Trigonal ZnSnS3 from first principles

The starting structure is that of In2Se3 (C2/m), with Se replaced by S and In replaced by equal parts of Zn and Sn in one ordered arrangement.

PBE+D3(BJ): plane-wave DFT (VASP), gave the structure
HSE06@PBE: hybrid DFT (GPAW), at the PBE+D3(BJ) geometry
PET-OMat-S+D3(BJ): machine-learned potential, relaxed for itself

Computing times, on virtual CPUs of a shared server
Method | k-points | One run
PBE+D3(BJ) (VASP) | 8×8×3 | not given
LAK (VASP) | 8×8×3 | not given
HSE06@PBE (GPAW) | 4×4×2 | 37 s on 2 CPUs
PET-OMat-S+D3(BJ) | n/a | under 1 s on 1 CPU
One run is the wall time to compute the 5-atom cell from scratch, at fixed geometry with those k-points, plus any analysis of its bands, orbitals and charges, which differs between methods.

A machine-learned potential finds that this structure, once disturbed, distorts and gains at least 31 meV per atom. The formation energy's elemental references include the S8 molecule.

The crystal is trigonal (P3m1). Its primitive cell in POSCAR format:
ZnSnS3
1.0
3.2626 -1.8837 0.0048
3.2626 1.8837 0.0048
-0.0134 0 9.0361
S Zn Sn
3 1 1
Direct
0 0 0.9655
0.6667 0.6667 0.3113
0.3333 0.3333 0.6461
0.3333 0.3333 0.2728
0.6667 0.6667 0.8042

At 0 K, PBE+D3(BJ) finds no imaginary vibration at the zone centre, though PET-OMat-S+D3(BJ) finds it unstable, with imaginary vibration in a supercell of 80 atoms (down to 28i cm⁻¹).

Band gap (eV): PBE+D3(BJ) gives 0.33, HSE06@PBE gives 1.40
Formation energy (eV/atom): PBE+D3(BJ) gives −0.536, PET-OMat-S+D3(BJ) gives −0.548
Volume per atom (Å³): PBE+D3(BJ) gives 22.21, PET-OMat-S+D3(BJ) gives 22.33
Bulk modulus (GPa): PBE+D3(BJ) gives 28, PET-OMat-S+D3(BJ) gives 24

In PBE+D3(BJ) the gap is indirect; the valence edge is mainly S p and Zn d; the conduction edge is mainly Sn s and S p.